Relaxed structures: HfZr4C2N3

A uniaxial stress strained HfZr4C2N3 along [0001]. Positive strain is tensile. Indices refer to the conventional cell of the ordered crystal (R-3m). The atoms and the rest of the lattice relaxed, so that the only stress is the imposed one.

HfZr4C2N3 (R-3m), +1.2% uniaxial strain along [0001], relaxed in PBE (Quantum ESPRESSO):
{"group": "R-3m", "cell": {"a": 3.269, "c": 40.603}, "sites": [["C", "6c", 0, 0, 0.0997], ["Hf", "3a", 0, 0, 0], ["N", "3b", 0, 0, 0.5], ["N", "6c", 0, 0, 0.3025], ["Zr", "6c", 0, 0, 0.2009], ["Zr", "6c", 0, 0, 0.4002]]}

HfZr4C2N3 (R-3m), +2.4% uniaxial strain along [0001], relaxed in PBE (Quantum ESPRESSO):
{"group": "R-3m", "cell": {"a": 3.26, "c": 41.084}, "sites": [["C", "6c", 0, 0, 0.0997], ["Hf", "3a", 0, 0, 0], ["N", "3b", 0, 0, 0.5], ["N", "6c", 0, 0, 0.3026], ["Zr", "6c", 0, 0, 0.2009], ["Zr", "6c", 0, 0, 0.4003]]}

HfZr4C2N3 (R-3m), +3.6% uniaxial strain along [0001], relaxed in PBE (Quantum ESPRESSO):
{"group": "R-3m", "cell": {"a": 3.252, "c": 41.566}, "sites": [["C", "6c", 0, 0, 0.0997], ["Hf", "3a", 0, 0, 0], ["N", "3b", 0, 0, 0.5], ["N", "6c", 0, 0, 0.3027], ["Zr", "6c", 0, 0, 0.201], ["Zr", "6c", 0, 0, 0.4004]]}

HfZr4C2N3 (R-3m), +3.6% uniaxial strain along [0001], other dimensions held, relaxed in PBE (Quantum ESPRESSO):
{"group": "R-3m", "cell": {"a": 3.277, "c": 41.566}, "sites": [["C", "6c", 0, 0, 0.0997], ["Hf", "3a", 0, 0, 0], ["N", "3b", 0, 0, 0.5], ["N", "6c", 0, 0, 0.3027], ["Zr", "6c", 0, 0, 0.201], ["Zr", "6c", 0, 0, 0.4005]]}
